Relaxed structures: CuGaW2O8

Biaxial strain was applied to CuGaW2O8 in the (001) plane. Positive strain is tensile. Indices refer to the conventional cell of the ordered crystal (P2). The atoms and the rest of the lattice relaxed, so that the only stress is the imposed one.

CuGaW2O8 (P2), -1.5% biaxial strain in the (001) plane, relaxed in PBE (VASP):
{"group": "P2", "cell": {"a": 4.598, "b": 5.642, "c": 5.053, "beta": 90.67}, "sites": [["Cu", "1d", 0.5, 0.6695, 0.5], ["Ga", "1c", 0.5, 0.3394, 0], ["O", "2e", 0.2084, 0.8931, 0.6827], ["O", "2e", 0.2342, 0.118, 0.1785], ["O", "2e", 0.2595, 0.3706, 0.6647], ["O", "2e", 0.2632, 0.6161, 0.1408], ["W", "1a", 0, 0.8239, 0], ["W", "1b", 0, 0.1718, 0.5]]}

CuGaW2O8 (P2), -3% biaxial strain in the (001) plane, relaxed in PBE (VASP):
{"group": "P2", "cell": {"a": 4.528, "b": 5.556, "c": 5.118, "beta": 90.55}, "sites": [["Cu", "1d", 0.5, 0.6656, 0.5], ["Ga", "1c", 0.5, 0.3411, 0], ["O", "2e", 0.2112, 0.8911, 0.6832], ["O", "2e", 0.2359, 0.1184, 0.1788], ["O", "2e", 0.26, 0.3729, 0.6642], ["O", "2e", 0.2639, 0.6155, 0.1405], ["W", "1a", 0, 0.8271, 0], ["W", "1b", 0, 0.1704, 0.5]]}

CuGaW2O8 (P2), -4.5% biaxial strain in the (001) plane, relaxed in PBE (VASP):
{"group": "P2", "cell": {"a": 4.458, "b": 5.471, "c": 5.186, "beta": 90.48}, "sites": [["Cu", "1d", 0.5, 0.6624, 0.5], ["Ga", "1c", 0.5, 0.3423, 0], ["O", "2e", 0.214, 0.8891, 0.6843], ["O", "2e", 0.2378, 0.1189, 0.1796], ["O", "2e", 0.2601, 0.375, 0.6643], ["O", "2e", 0.2646, 0.6151, 0.1408], ["W", "1a", 0, 0.8301, 0], ["W", "1b", 0, 0.1689, 0.5]]}

CuGaW2O8 (P2), -4.5% biaxial strain in the (001) plane, other dimensions held, relaxed in PBE (VASP):
{"group": "P2", "cell": {"a": 4.458, "b": 5.471, "c": 4.991, "beta": 90.84}, "sites": [["Cu", "1d", 0.5, 0.6663, 0.5], ["Ga", "1c", 0.5, 0.3406, 0], ["O", "2e", 0.2194, 0.8925, 0.6824], ["O", "2e", 0.2405, 0.1148, 0.179], ["O", "2e", 0.2592, 0.3793, 0.6684], ["O", "2e", 0.2636, 0.6113, 0.1488], ["W", "1a", 0, 0.8256, 0], ["W", "1b", 0, 0.1719, 0.5]]}
